Au2GeSe3 (Cc)

Au2GeSe3 was modelled from Cu2GeSe3 (Cc) by replacing Cu by Au.

Method
r2SCAN: meta-GGA DFT (our DFT code), gave the structure
HSE06: hybrid DFT (VASP), at the r2SCAN geometry
PBEsol: plane-wave DFT (our DFT code), relaxed for itself
MACE-MPA-0: machine-learned potential, relaxed for itself

Computing times, on virtual CPUs of a shared AMD EPYC server
Method | k-points | One run
r2SCAN (our DFT code) | 4×4×4 | 4.6 min on 1 CPU
PBEsol (our DFT code) | 4×4×4 | 80 s on 1 CPU
SCAN+rVV10 (VASP) | 4×4×4 | not given
MS2 (GPAW) | 4×4×4 | not given
HSE06 (VASP) | 2×2×2 | not given
HISS (our DFT code) | 3×3×3 | 2.1 min on 2 CPUs
MACE-MPA-0 | n/a | under 1 s on 1 CPU
One run is the wall time to compute the 12-atom cell from scratch, at fixed geometry with those k-points, plus any analysis of its bands, orbitals and charges, which differs between methods. Semilocal runs correct the energies, forces and stresses of HISS (our DFT code) for a coarse k-mesh, and a single run's time leaves them out.

An atom moved by 1.3 Å as the cell relaxed, so its bonds may not be those that it was built with. The cell's proportions changed by 31% as it relaxed.

Structure
Monoclinic, Cc (No. 9), with a = 7.003 Å, b = 13.099 Å, c = 6.796 Å, β = 95.4°
Au 4a (0.100, 0.1611, 0.139), 4a (0.397, 0.2058, 0.875)
Ge 4a (0.469, 0.0751, 0.472)
Se 4a (0.128, 0.4335, 0.310), 4a (0.060, 0.7349, 0.334), 4a (0.136, 0.0647, 0.446)

Ge has 4 Se at 2.33 to 2.47 Å.

Stability
At 0 K, r2SCAN finds no imaginary vibration at the zone centre.

Properties
Band gap (eV): r2SCAN gives 0.97, HSE06 gives 1.49, PBEsol gives 0.51
Formation energy (eV/atom): r2SCAN gives −0.132, PBEsol gives −0.070, MACE-MPA-0 gives −0.115
Volume per atom (Å³): r2SCAN gives 25.86, PBEsol gives 23.62, MACE-MPA-0 gives 25.95
Bulk modulus (GPa): PBEsol gives 29, MACE-MPA-0 gives 22
Harmonic-mean electron mass (m_e): PBEsol gives 0.303
Harmonic-mean hole mass (m_e): r2SCAN gives 0.76, PBEsol gives 0.64
Shear modulus (GPa): PBEsol gives 15, MACE-MPA-0 gives 11

In r2SCAN the gap is indirect; the valence edge is mainly Se p and Au d. The hybrid HISS in our DFT code disagrees on the harmonic-mean electron mass, giving 0.734 m_e.